Relaxed structures: NiSb

Films of NiSb with (10-10) faces were cut to different thicknesses. Each has the bulk's composition, and bare surfaces. The in-plane lattice was held at the bulk's, and all atoms relaxed.

NiSb (P63/mmc), relaxed in LDA (CP2K):
{"group": "P6_3/mmc", "cell": {"a": 3.911, "c": 5.004}, "sites": [["Ni", "2a", 0, 0, 0], ["Sb", "2c", "1/3", "2/3", 0.25]]}

The (10-10) surface of NiSb (P63/mmc), 6.8 Å film, relaxed in PBEsol (VASP):
8
Lattice="5.0783 0 0 0 3.9138 0 0 0 18.6493" pbc="T T F"
Sb 1.27 0 6.598
Ni 0.038 1.957 7.728
Ni 2.501 1.957 7.728
Sb 3.809 0 8.63
Sb 1.27 1.957 10.019
Ni 2.577 0 10.921
Ni 5.041 0 10.921
Sb 3.809 1.957 12.051

The (10-10) surface of NiSb (P63/mmc), 6.8 Å film, relaxed in LDA (CP2K):
8
Lattice="5.0038 0 0 0 3.9107 0 0 0 18.6493" pbc="T T F"
Sb 1.251 0 6.577
Ni 0.039 1.955 7.739
Ni 2.462 1.955 7.739
Sb 3.753 0 8.626
Sb 1.251 1.955 10.023
Ni 2.541 0 10.911
Ni 4.964 0 10.911
Sb 3.753 1.955 12.072

The (10-10) surface of NiSb (P63/mmc), 10.2 Å film, relaxed in PBEsol (VASP):
12
Lattice="5.0783 0 0 0 3.9138 0 0 0 22.0388" pbc="T T F"
Sb 1.27 0 6.639
Ni 0.033 1.957 7.746
Ni 2.506 1.957 7.746
Sb 3.809 0 8.672
Sb 1.27 1.957 9.959
Ni 0 0 11.019
Ni 2.539 0 11.019
Sb 3.809 1.957 12.079
Sb 1.27 0 13.367
Ni 2.572 1.957 14.293
Ni 5.045 1.957 14.293
Sb 3.809 0 15.4

The (10-10) surface of NiSb (P63/mmc), 10.2 Å film, relaxed in LDA (CP2K):
12
Lattice="5.0038 0 0 0 3.9107 0 0 0 22.0388" pbc="T T F"
Sb 1.251 0 6.628
Ni 0.032 1.955 7.755
Ni 2.469 1.955 7.755
Sb 3.753 0 8.671
Sb 1.251 1.955 9.963
Ni 0 0 11.019
Ni 2.502 0 11.019
Sb 3.753 1.955 12.075
Sb 1.251 0 13.368
Ni 2.534 1.955 14.284
Ni 4.971 1.955 14.284
Sb 3.753 0 15.411

The (10-10) surface of NiSb (P63/mmc), 13.6 Å film, relaxed in PBEsol (VASP):
16
Lattice="5.0783 0 0 0 3.9138 0 0 0 25.4284" pbc="T T F"
Sb 1.27 0 6.617
Ni 0.028 1.957 7.745
Ni 2.512 1.957 7.745
Sb 3.809 0 8.678
Sb 1.27 1.957 9.947
Ni 2.545 0 11.03
Ni 5.072 0 11.03
Sb 3.809 1.957 12.144
Sb 1.27 0 13.284
Ni 0.006 1.957 14.398
Ni 2.533 1.957 14.398
Sb 3.809 0 15.482
Sb 1.27 1.957 16.75
Ni 2.567 0 17.683
Ni 5.051 0 17.683
Sb 3.809 1.957 18.811

The (10-10) surface of NiSb (P63/mmc), 13.6 Å film, relaxed in LDA (CP2K):
16
Lattice="5.0038 0 0 0 3.9107 0 0 0 25.4284" pbc="T T F"
Sb 1.251 0 6.608
Ni 0.027 1.955 7.755
Ni 2.475 1.955 7.755
Sb 3.753 0 8.679
Sb 1.251 1.955 9.952
Ni 2.508 0 11.031
Ni 4.998 0 11.031
Sb 3.753 1.955 12.141
Sb 1.251 0 13.287
Ni 0.006 1.955 14.397
Ni 2.496 1.955 14.397
Sb 3.753 0 15.477
Sb 1.251 1.955 16.749
Ni 2.529 0 17.673
Ni 4.977 0 17.673
Sb 3.753 1.955 18.821
